Relaxed structures: Hf2Ti3C4

In Hf2Ti3C4, one C atom in 12 (next to 1 Hf and 5 Ti) was replaced by B, O or Si. All runs used one cell of 27 atoms, in which the atoms and the lattice relaxed.

Hf2Ti3C4 (C2/m), relaxed in r2SCAN:
{"group": "C2/m", "cell": {"a": 10.312, "b": 3.151, "c": 7.702, "beta": 118.12}, "sites": [["C", "4i", 0.1047, 0.5, 0.9037], ["C", "4i", 0.2007, 0, 0.2956], ["Hf", "4i", 0.1012, 0.5, 0.3894], ["Ti", "2a", 0, 0, 0], ["Ti", "4i", 0.2111, 0, 0.8216]]}

Hf2Ti3C4 (C2/m), relaxed in PBEsol:
{"group": "C2/m", "cell": {"a": 10.224, "b": 3.126, "c": 7.641, "beta": 118.02}, "sites": [["C", "4i", 0.1045, 0.5, 0.9042], ["C", "4i", 0.2013, 0, 0.2949], ["Hf", "4i", 0.1009, 0.5, 0.3901], ["Ti", "2a", 0, 0, 0], ["Ti", "4i", 0.2103, 0, 0.8209]]}

Hf2Ti3C4 (C2/m), relaxed in HSE06:
{"group": "C2/m", "cell": {"a": 10.273, "b": 3.139, "c": 7.682, "beta": 118.07}, "sites": [["C", "4i", 0.1053, 0.5, 0.9046], ["C", "4i", 0.201, 0, 0.2941], ["Hf", "4i", 0.1012, 0.5, 0.389], ["Ti", "2a", 0, 0, 0], ["Ti", "4i", 0.2116, 0, 0.8225]]}

Hf2Ti3C4 (C2/m), relaxed in HISS:
{"group": "C2/m", "cell": {"a": 10.255, "b": 3.129, "c": 7.666, "beta": 118.17}, "sites": [["C", "4i", 0.1055, 0.5, 0.9049], ["C", "4i", 0.201, 0, 0.2939], ["Hf", "4i", 0.1014, 0.5, 0.3887], ["Ti", "2a", 0, 0, 0], ["Ti", "4i", 0.2118, 0, 0.8226]]}

B substituting for C (next to 1 Hf and 5 Ti) in Hf2Ti3C4 (C2/m), 1 in 12, relaxed in r2SCAN:
27
Lattice="5.1814 -4.7363 0.0058 5.1814 4.7363 0.0058 -3.6351 0 6.8024" pbc="T T T"
Ti 10.358 0 0.014
C 3.748 -3.167 0.657
B 3.749 0 0.678
C 3.748 3.167 0.657
Ti 2.325 -1.606 1.227
Ti 7.526 0 1.218
Ti 2.325 1.606 1.227
C 6.193 -1.578 2.025
C 0.992 0 2.013
C 6.193 1.578 2.025
Hf 4.812 -3.151 2.653
Hf 4.84 0 2.708
Hf 4.812 3.151 2.653
Hf 1.908 0 4.148
Hf 1.918 -3.151 4.16
Hf 1.918 3.151 4.16
C 0.539 -1.58 4.789
C 5.737 0 4.808
C 0.539 1.58 4.789
Ti -0.824 0 5.547
Ti 4.386 -1.581 5.597
Ti 4.386 1.581 5.597
C 2.974 -3.151 6.15
C 2.985 0 6.144
C 2.974 3.151 6.15
Ti 1.562 -1.596 6.8
Ti 1.562 1.596 6.8

B substituting for C (next to 1 Hf and 5 Ti) in Hf2Ti3C4 (C2/m), 1 in 12, relaxed in PBEsol:
27
Lattice="5.136 -4.699 0.01 5.136 4.699 0.01 -3.5977 0 6.7502" pbc="T T T"
Ti 10.268 0 0.022
C 3.719 -3.141 0.654
B 3.72 0 0.673
C 3.719 3.141 0.654
Ti 2.307 -1.596 1.226
Ti 7.464 0 1.22
Ti 2.307 1.596 1.226
C 6.145 -1.564 2.011
C 0.996 0 1.995
C 6.145 1.564 2.011
Hf 4.766 -3.127 2.644
Hf 4.766 3.127 2.644
Hf 4.791 0 2.703
Hf 1.912 -3.126 4.125
Hf 1.901 0 4.114
Hf 1.912 3.126 4.125
C 0.531 -1.568 4.76
C 5.685 0 4.783
C 0.531 1.568 4.76
Ti -0.817 0 5.5
Ti 4.349 -1.569 5.556
Ti 4.349 1.569 5.556
C 2.951 -3.127 6.111
C 2.958 0 6.104
C 2.951 3.127 6.111
Ti 1.557 -1.588 6.75
Ti 1.557 1.588 6.75

B substituting for C (next to 1 Hf and 5 Ti) in Hf2Ti3C4 (C2/m), 1 in 12, relaxed in HSE06:
27
Lattice="5.1642 -4.7181 0.007 5.1642 4.7181 0.007 -3.6214 0 6.7895" pbc="T T T"
Ti 10.323 0 0.016
C 3.733 -3.156 0.651
B 3.734 0 0.672
C 3.733 3.156 0.651
Ti 2.317 -1.599 1.22
Ti 7.5 0 1.211
Ti 2.317 1.599 1.22
C 6.182 -1.572 2.013
C 0.998 0 1.999
C 6.182 1.572 2.013
Hf 4.799 -3.14 2.648
Hf 4.799 3.14 2.648
Hf 4.825 0 2.701
Hf 1.901 0 4.143
Hf 1.91 -3.14 4.155
Hf 1.91 3.14 4.155
C 0.531 -1.574 4.792
C 5.71 0 4.812
C 0.531 1.574 4.792
Ti -0.817 0 5.543
Ti 4.374 -1.574 5.593
Ti 4.374 1.574 5.593
C 2.968 -3.139 6.145
C 2.979 0 6.14
C 2.968 3.139 6.145
Ti 1.558 -1.591 6.789
Ti 1.558 1.591 6.789

O substituting for C (next to 1 Hf and 5 Ti) in Hf2Ti3C4 (C2/m), 1 in 12, relaxed in r2SCAN:
27
Lattice="5.1535 -4.7181 -0.0056 5.1535 4.7181 -0.0056 -3.6305 0 6.772" pbc="T T T"
Ti 10.302 0 -0.009
C 3.73 -3.13 0.65
C 3.73 3.13 0.65
O 3.716 0 0.653
Ti 2.299 -1.608 1.22
Ti 7.481 0 1.199
Ti 2.299 1.608 1.22
C 6.14 -1.569 1.98
C 1.023 0 1.998
C 6.14 1.569 1.98
Hf 4.777 -3.154 2.639
Hf 4.78 0 2.623
Hf 4.777 3.154 2.639
Hf 1.893 -3.149 4.124
Hf 1.896 0 4.138
Hf 1.893 3.149 4.124
C 5.667 0 4.748
C 0.527 -1.57 4.782
C 0.527 1.57 4.782
Ti 4.358 -1.57 5.548
Ti 4.358 1.57 5.548
Ti -0.814 0 5.57
C 2.954 -3.148 6.115
C 2.937 0 6.119
C 2.954 3.148 6.115
Ti 1.565 -1.631 6.748
Ti 1.565 1.631 6.748

O substituting for C (next to 1 Hf and 5 Ti) in Hf2Ti3C4 (C2/m), 1 in 12, relaxed in PBEsol:
27
Lattice="5.1083 -4.6807 -0.0018 5.1083 4.6807 -0.0018 -3.5937 0 6.7252" pbc="T T T"
Ti 10.213 0 -0.003
C 3.699 -3.108 0.646
O 3.689 0 0.645
C 3.699 3.108 0.646
Ti 2.287 -1.591 1.214
Ti 7.421 0 1.202
Ti 2.287 1.591 1.214
C 6.095 -1.557 1.97
C 1.019 0 1.982
C 6.095 1.557 1.97
Hf 4.732 -3.128 2.63
Hf 4.734 0 2.616
Hf 4.732 3.128 2.63
Hf 1.885 -3.123 4.095
Hf 1.889 0 4.105
Hf 1.885 3.123 4.095
C 5.616 0 4.727
C 0.52 -1.558 4.753
C 0.52 1.558 4.753
Ti 4.316 -1.558 5.512
Ti -0.803 0 5.532
Ti 4.316 1.558 5.512
C 2.93 -3.124 6.078
C 2.916 0 6.083
C 2.93 3.124 6.078
Ti 1.548 -1.607 6.709
Ti 1.548 1.607 6.709

O substituting for C (next to 1 Hf and 5 Ti) in Hf2Ti3C4 (C2/m), 1 in 12, relaxed in HSE06:
27
Lattice="5.1355 -4.7013 -0.0051 5.1355 4.7013 -0.0051 -3.6172 0 6.7566" pbc="T T T"
Ti 10.267 0 -0.008
C 3.714 -3.119 0.642
O 3.699 0 0.646
C 3.714 3.119 0.642
Ti 2.287 -1.604 1.211
Ti 7.452 0 1.191
Ti 2.287 1.604 1.211
C 6.126 -1.563 1.967
C 1.028 0 1.983
C 6.126 1.563 1.967
Hf 4.761 -3.142 2.63
Hf 4.765 0 2.617
Hf 4.761 3.142 2.63
Hf 1.886 -3.138 4.118
Hf 1.887 0 4.132
Hf 1.886 3.138 4.118
C 5.64 0 4.748
C 0.518 -1.564 4.781
C 0.518 1.564 4.781
Ti 4.346 -1.565 5.543
Ti 4.346 1.565 5.543
Ti -0.807 0 5.567
C 2.948 -3.138 6.107
C 2.929 0 6.112
C 2.948 3.138 6.107
Ti 1.561 -1.627 6.733
Ti 1.561 1.627 6.733

Si substituting for C (next to 1 Hf and 5 Ti) in Hf2Ti3C4 (C2/m), 1 in 12, relaxed in r2SCAN:
27
Lattice="5.253 -4.786 0.0287 5.253 4.786 0.0287 -3.6554 0 6.8215" pbc="T T T"
Ti 10.492 0 0.071
C 3.795 -3.223 0.677
C 3.795 3.223 0.677
Si 3.783 0 0.763
Ti 7.626 0 1.242
Ti 2.281 -1.75 1.255
Ti 2.281 1.75 1.255
C 0.971 0 2.032
C 6.28 -1.576 2.075
C 6.28 1.576 2.075
Hf 4.893 -3.177 2.686
Hf 4.893 3.177 2.686
Hf 4.995 0 2.889
Hf 1.972 -3.174 4.196
Hf 1.939 0 4.154
Hf 1.972 3.174 4.196
C 0.58 -1.6 4.805
C 0.58 1.6 4.805
C 5.882 0 4.898
Ti -0.862 0 5.466
Ti 4.492 -1.586 5.643
Ti 4.492 1.586 5.643
C 3.047 -3.172 6.183
C 3.069 0 6.16
C 3.047 3.172 6.183
Ti 1.668 -1.674 6.794
Ti 1.668 1.674 6.794

Si substituting for C (next to 1 Hf and 5 Ti) in Hf2Ti3C4 (C2/m), 1 in 12, relaxed in PBEsol:
27
Lattice="5.2057 -4.7478 0.0338 5.2057 4.7478 0.0338 -3.6156 0 6.7655" pbc="T T T"
Ti 10.404 0 0.079
C 3.766 -3.194 0.675
C 3.766 3.194 0.675
Si 3.755 0 0.754
Ti 7.559 0 1.247
Ti 2.263 -1.737 1.255
Ti 2.263 1.737 1.255
C 0.982 0 2.009
C 6.222 -1.558 2.059
C 6.222 1.558 2.059
Hf 4.845 -3.153 2.675
Hf 4.845 3.153 2.675
Hf 4.937 0 2.887
Hf 1.932 0 4.12
Hf 1.964 -3.149 4.157
Hf 1.964 3.149 4.157
C 0.571 -1.588 4.773
C 0.571 1.588 4.773
C 5.831 0 4.875
Ti -0.852 0 5.412
Ti 4.454 -1.574 5.602
Ti 4.454 1.574 5.602
C 3.027 -3.153 6.14
C 3.04 0 6.119
C 3.027 3.153 6.14
Ti 1.663 -1.668 6.744
Ti 1.663 1.668 6.744

Si substituting for C (next to 1 Hf and 5 Ti) in Hf2Ti3C4 (C2/m), 1 in 12, relaxed in HSE06:
27
Lattice="5.2323 -4.7686 0.0295 5.2323 4.7686 0.0295 -3.6399 0 6.8087" pbc="T T T"
Ti 10.45 0 0.072
C 3.778 -3.212 0.67
C 3.778 3.212 0.67
Si 3.771 0 0.753
Ti 2.272 -1.741 1.249
Ti 7.594 0 1.234
Ti 2.272 1.741 1.249
C 0.98 0 2.018
C 6.263 -1.571 2.061
C 6.263 1.571 2.061
Hf 4.876 -3.168 2.68
Hf 4.876 3.168 2.68
Hf 4.974 0 2.88
Hf 1.962 -3.163 4.191
Hf 1.931 0 4.152
Hf 1.962 3.163 4.191
C 0.569 -1.594 4.807
C 0.569 1.594 4.807
C 5.848 0 4.9
Ti -0.857 0 5.462
Ti 4.477 -1.58 5.64
Ti 4.477 1.58 5.64
C 3.038 -3.162 6.179
C 3.061 0 6.158
C 3.038 3.162 6.179
Ti 1.663 -1.673 6.783
Ti 1.663 1.673 6.783

Si substituting for C (next to 1 Hf and 5 Ti) in Hf2Ti3C4 (C2/m), 1 in 12, relaxed in HISS:
27
Lattice="5.2193 -4.7528 0.0274 5.2193 4.7528 0.0274 -3.6334 0 6.791" pbc="T T T"
Ti 10.423 0 0.069
C 3.767 -3.202 0.665
Si 3.762 0 0.747
C 3.767 3.202 0.665
Ti 2.264 -1.732 1.245
Ti 7.571 0 1.224
Ti 2.264 1.732 1.245
C 0.974 0 2.012
C 6.249 -1.567 2.05
C 6.249 1.567 2.05
Hf 4.862 -3.157 2.67
Hf 4.862 3.157 2.67
Hf 4.963 0 2.864
Hf 1.924 0 4.14
Hf 1.953 -3.153 4.179
Hf 1.953 3.153 4.179
C 0.566 -1.588 4.796
C 0.566 1.588 4.796
C 5.829 0 4.884
Ti -0.854 0 5.451
Ti 4.467 -1.576 5.625
Ti 4.467 1.576 5.625
C 3.055 0 6.141
C 3.028 -3.152 6.162
C 3.028 3.152 6.162
Ti 1.656 -1.668 6.764
Ti 1.656 1.668 6.764
